BNbO4 (Cmmm)

This crystal was derived from BVO4 (Cmmm; itself made from GeO2 by substitution) by replacing V by Nb.

Structure relaxed by rev-vdW-DF2 in the program VASP. Also run on that structure: G0W0@PBE (ABINIT), TPSS (Quantum ESPRESSO) and the hybrid B3LYP (VASP).

Computing times, on virtual CPUs of a shared server
Method | k-points | One run
rev-vdW-DF2 (VASP) | 6×6×11 | not given
TPSS (Quantum ESPRESSO) | 6×6×11 | 3.9 min on 4 CPUs
B3LYP (VASP) | 3×3×6 | not given
G0W0@PBE (ABINIT) | 3×3×5 | not given
One run is the wall time to compute the 6-atom cell from scratch, at fixed geometry with those k-points, plus any analysis of its bands, orbitals and charges, which differs between methods.

The cell's proportions changed by 96% as it relaxed. A machine-learned potential finds that this structure, once disturbed, distorts and gains at least 504 meV per atom. The G0W0@PBE k-mesh misses a band edge, which was reached by a step of 0.58 eV along the rev-vdW-DF2 bands. The B3LYP k-mesh misses a band edge, which was reached by a step of 0.48 eV along the rev-vdW-DF2 bands.

The crystal is orthorhombic (Cmmm). Its primitive cell in extended XYZ format, in Å:
6
Lattice="3.1649 -2.5148 0 3.1649 2.5148 0 0 0 3.5871" pbc="T T T"
B 0 0 0
O 3.165 1.184 0
O 5.047 0 1.794
O 3.165 -1.184 0
O 1.283 0 1.794
Nb 3.165 0 1.794

Nb has 6 O at 1.88 to 2.15 Å.

At 0 K, rev-vdW-DF2 finds it unstable against strain.

Property | Method and value
Band gap (eV) | rev-vdW-DF2 gives 0.89, G0W0@PBE gives 1.58, TPSS gives 1.00, B3LYP gives 2.37
Formation energy (eV/atom) | rev-vdW-DF2 gives −2.079
Volume per atom (Å³) | rev-vdW-DF2 gives 9.52
Harmonic-mean electron mass (m_e) | rev-vdW-DF2 gives 0.772
Harmonic-mean hole mass (m_e) | rev-vdW-DF2 gives 0.56
Highest TO phonon at Γ (cm⁻¹) | rev-vdW-DF2 gives 1533

In rev-vdW-DF2 the gap is indirect; the valence edge is mainly O p; the conduction edge is mainly Nb d.